Relaxed structures: Bi2O2Te

In Bi2O2Te, one Bi atom in 10 was replaced by Fe, Co or Cu. All runs used one cell of 25 atoms, in which the atoms and the lattice relaxed.

Fe substituting for Bi in Bi2O2Te (I4/mmm), 1 in 10, spin-polarized, relaxed in PBEsol:
{"group": "I4", "cell": {"a": 8.787, "c": 12.677}, "sites": [["Bi", "2a", 0, 0, 0.8493], ["Bi", "8c", 0.0986, 0.3006, 0.3551], ["Bi", "8c", 0.1041, 0.2996, 0.0499], ["Fe", "2a", 0, 0, 0.5059], ["O", "4b", 0, 0.5, 0.4516], ["O", "8c", 0.0956, 0.8081, 0.4543], ["O", "8c", 0.1011, 0.7991, 0.9514], ["Te", "2a", 0, 0, 0.1984], ["Te", "8c", 0.0999, 0.2963, 0.7002]]}

Fe substituting for Bi in Bi2O2Te (I4/mmm), 1 in 10, spin-polarized, relaxed in r2SCAN:
{"group": "I4", "cell": {"a": 8.838, "c": 12.942}, "sites": [["Bi", "2a", 0, 0, 0.8519], ["Bi", "8c", 0.0988, 0.3031, 0.3565], ["Bi", "8c", 0.107, 0.2994, 0.0469], ["Fe", "2a", 0, 0, 0.4964], ["O", "4b", 0, 0.5, 0.4524], ["O", "8c", 0.0971, 0.8048, 0.4524], ["O", "8c", 0.1002, 0.7987, 0.9525], ["Te", "2a", 0, 0, 0.1995], ["Te", "8c", 0.0995, 0.2985, 0.7035]]}

Fe substituting for Bi in Bi2O2Te (I4/mmm), 1 in 10, spin-polarized, relaxed in HSE06:
{"group": "I4", "cell": {"a": 8.785, "c": 13.011}, "sites": [["Bi", "2a", 0, 0, 0.8545], ["Bi", "8c", 0.0986, 0.3016, 0.357], ["Bi", "8c", 0.1072, 0.3003, 0.0455], ["Fe", "2a", 0, 0, 0.499], ["O", "4b", 0, 0.5, 0.4525], ["O", "8c", 0.099, 0.8012, 0.4513], ["O", "8c", 0.0997, 0.7992, 0.9526], ["Te", "2a", 0, 0, 0.2024], ["Te", "8c", 0.0993, 0.2983, 0.7034]]}

Co substituting for Bi in Bi2O2Te (I4/mmm), 1 in 10, spin-polarized, relaxed in PBEsol:
{"group": "I4", "cell": {"a": 8.758, "c": 12.802}, "sites": [["Bi", "2a", 0, 0, 0.8524], ["Bi", "8c", 0.0985, 0.2988, 0.3563], ["Bi", "8c", 0.1056, 0.3009, 0.0493], ["Co", "2a", 0, 0, 0.5058], ["O", "4b", 0, 0.5, 0.4514], ["O", "8c", 0.0956, 0.8078, 0.4534], ["O", "8c", 0.1011, 0.7993, 0.9518], ["Te", "2a", 0, 0, 0.1982], ["Te", "8c", 0.1004, 0.2956, 0.6994]]}

Co substituting for Bi in Bi2O2Te (I4/mmm), 1 in 10, spin-polarized, relaxed in r2SCAN:
{"group": "I4", "cell": {"a": 8.812, "c": 13.015}, "sites": [["Bi", "2a", 0, 0, 0.8549], ["Bi", "8c", 0.0988, 0.2998, 0.3587], ["Bi", "8c", 0.1079, 0.3009, 0.0473], ["Co", "2a", 0, 0, 0.5041], ["O", "4b", 0, 0.5, 0.4515], ["O", "8c", 0.097, 0.8052, 0.4518], ["O", "8c", 0.1012, 0.7992, 0.9521], ["Te", "2a", 0, 0, 0.1988], ["Te", "8c", 0.0997, 0.2959, 0.6999]]}

Co substituting for Bi in Bi2O2Te (I4/mmm), 1 in 10, spin-polarized, relaxed in HSE06:
{"group": "I4", "cell": {"a": 8.77, "c": 12.986}, "sites": [["Bi", "2a", 0, 0, 0.855], ["Bi", "8c", 0.0988, 0.2996, 0.3584], ["Bi", "8c", 0.1075, 0.3009, 0.0467], ["Co", "2a", 0, 0, 0.506], ["O", "4b", 0, 0.5, 0.4518], ["O", "8c", 0.0978, 0.8038, 0.4512], ["O", "8c", 0.1013, 0.7994, 0.9522], ["Te", "2a", 0, 0, 0.2001], ["Te", "8c", 0.0998, 0.2955, 0.7003]]}

Cu substituting for Bi in Bi2O2Te (I4/mmm), 1 in 10, spin-polarized, relaxed in PBEsol:
{"group": "I4", "cell": {"a": 8.769, "c": 12.895}, "sites": [["Bi", "2a", 0, 0, 0.8553], ["Bi", "8c", 0.0995, 0.3031, 0.3559], ["Bi", "8c", 0.1081, 0.3013, 0.0496], ["Cu", "2a", 0, 0, 0.4772], ["O", "4b", 0, 0.5, 0.4539], ["O", "8c", 0.0973, 0.8045, 0.4513], ["O", "8c", 0.0992, 0.7989, 0.9541], ["Te", "2a", 0, 0, 0.2011], ["Te", "8c", 0.1001, 0.2988, 0.7038]]}

Cu substituting for Bi in Bi2O2Te (I4/mmm), 1 in 10, spin-polarized, relaxed in r2SCAN:
{"group": "I4", "cell": {"a": 8.817, "c": 13.061}, "sites": [["Bi", "2a", 0, 0, 0.8567], ["Bi", "8c", 0.0994, 0.3041, 0.3577], ["Bi", "8c", 0.1104, 0.301, 0.0477], ["Cu", "2a", 0, 0, 0.4767], ["O", "4b", 0, 0.5, 0.4535], ["O", "8c", 0.0973, 0.8042, 0.451], ["O", "8c", 0.0999, 0.7987, 0.9541], ["Te", "2a", 0, 0, 0.2001], ["Te", "8c", 0.0999, 0.2986, 0.7044]]}

Cu substituting for Bi in Bi2O2Te (I4/mmm), 1 in 10, spin-polarized, relaxed in HSE06:
{"group": "I4", "cell": {"a": 8.774, "c": 13.056}, "sites": [["Bi", "2a", 0, 0, 0.8571], ["Bi", "8c", 0.0995, 0.3043, 0.3572], ["Bi", "8c", 0.1103, 0.3013, 0.0469], ["Cu", "2a", 0, 0, 0.4768], ["O", "4b", 0, 0.5, 0.4535], ["O", "8c", 0.0974, 0.8032, 0.4506], ["O", "8c", 0.0999, 0.7989, 0.9544], ["Te", "2a", 0, 0, 0.2017], ["Te", "8c", 0.0998, 0.2994, 0.7052]]}
